Relaxed structures: AuCuAl4

The amount of Cd in AuCuAl4 was varied, by putting it in place of one Al atom (next to 11 Al and 4 Cu) in cells of 48 and 12 atoms. In each cell the atoms and the lattice relaxed.

Cd substituting for Al (next to 11 Al and 4 Cu) in AuCuAl4 (Cmme), 3.12% Cd, relaxed in PBEsol:
{"group": "Fmm2", "cell": {"a": 10.336, "b": 17.173, "c": 17.366}, "sites": [["Al", "4a", 0, 0, 0.1631], ["Al", "4a", 0, 0, 0.3156], ["Al", "4a", 0, 0, 0.8284], ["Al", "8b", 0.25, 0.25, 0.1639], ["Al", "8b", 0.25, 0.25, 0.3167], ["Al", "8c", 0, 0.0786, 0.0071], ["Al", "8c", 0, 0.0789, 0.5074], ["Al", "8c", 0, 0.1716, 0.2426], ["Al", "8c", 0, 0.1722, 0.7425], ["Al", "8c", 0, 0.2491, 0.433], ["Al", "8c", 0, 0.2492, 0.0861], ["Al", "8d", 0.2456, 0, 0.0847], ["Al", "8d", 0.2493, 0, 0.4322], ["Al", "16e", 0.249, 0.1719, 0.0067], ["Al", "16e", 0.2492, 0.0787, 0.2426], ["Au", "16e", 0.1249, 0.1243, 0.3742], ["Au", "16e", 0.1253, 0.1268, 0.8756], ["Cd", "4a", 0, 0, 0.6692], ["Cu", "16e", 0.1244, 0.1248, 0.1248], ["Cu", "16e", 0.1274, 0.1281, 0.6239]]}

Cd substituting for Al (next to 11 Al and 4 Cu) in AuCuAl4 (Cmme), 12.5% Cd, relaxed in PBEsol:
12
Lattice="2.5911 -4.3566 0 2.5911 4.3566 0 0 0 8.7102" pbc="T T T"
Cd 2.591 2.178 0.806
Al 2.591 -3.539 2.034
Al 2.591 -0.817 2.034
Al 2.591 2.178 3.559
Au 1.296 0 4.347
Au 3.887 0 4.347
Al 2.591 -2.178 5.304
Al 2.591 0.823 6.639
Al 2.591 3.533 6.639
Al 2.591 -2.178 7.946
Cu 1.296 0 8.658
Cu 3.887 0 8.658
